Nb2TaMo3 (P4mm)

This crystal was derived from Ti2TaMo3 (P4mm; itself made from Ti by substitution) by replacing Ti by Nb.

The geometry is from PBEsol (our DFT code, 420 eV cutoff) under symmetry constraints. Values from the hybrid HSE06 (our DFT code) follow a separate relaxation.

Computing times, on virtual CPUs of a shared AMD EPYC server
Method | k-points | One run
PBEsol (our DFT code) | 12×12×4 | 41 s on 1 CPU
r2SCAN (our DFT code) | 12×12×4 | 56 s on 1 CPU
TM (VASP) | 12×12×4 | not given
HSEsol (our DFT code) | 10×10×3 | 53 s on 4 CPUs
HSE06 (our DFT code) | 10×10×3 | 59 s on 4 CPUs
One run is the wall time to compute the 6-atom cell from scratch, at fixed geometry with those k-points, plus any analysis of its bands, orbitals and charges, which differs between methods.

The plasma energy is the unscreened one, from the bands' slopes on the Fermi surface, which was sampled on a fine grid of its own, and not on the k-mesh. It is not the plasmon's energy, which is shifted by transitions between bands. Among metals that have been measured, Drude fits to optical data mostly come within 10% of such values for simple and noble metals. They are up to about 40% lower for transition metals and their compounds, and lower still for strongly correlated ones. The mean over directions is a root mean square. Spin-orbit coupling can matter with Ta: in tests on metals with 5d elements, it lowered the plasma energy by 5% typically and 17% at most. The resistivity is only the part that phonons cause in a perfect, ordered crystal, by the Boltzmann equation with harmonic phonons and no thermal expansion. In tests, half of 74 compounds measured 1.1 to 2 times r2SCAN's value, or 1.2 to 2.1 times PBEsol's, in part from their defects. A quarter measured more, carbides often several times as much, and a few about a third less than was computed. Spin-orbit coupling is left out, and can matter with Ta: in tests with Ta, W, Re, Ir and Pt, leaving it out put the resistivity 4 to 36% low. The mean over directions is the inverse of the mean conductivity, and is near a polycrystal's value. HSE06 tends to make a metal's bands too wide and its moments too large, so a GGA is often nearer to measurement.

Property | Method and value
Formation energy (eV/atom) | PBEsol gives −0.122, HSE06 gives −0.136
Volume per atom (Å³) | PBEsol gives 16.32, HSE06 gives 16.53
Resistivity from phonons at 300 K (mean over directions), in μΩ cm | PBEsol gives 5.48
Drude plasma energy (mean over directions), in eV | PBEsol gives 7.19

It has no band gap in PBEsol, and the states at the Fermi level are mainly Mo d and Nb d. It has none in HSEsol or HSE06 either.

At 0 K, PBEsol finds no imaginary vibration in a supercell of 192 atoms.

The crystal is tetragonal (P4mm). Its primitive cell in POSCAR format:
Nb2TaMo3
1.0
3.1875 0 0
0 3.1875 0
0 0 9.6388
Nb Mo Ta
2 3 1
Direct
0.5 0.5 0.1662
0 0 0.6724
0 0 0.9964
0 0 0.3308
0.5 0.5 0.8394
0.5 0.5 0.4949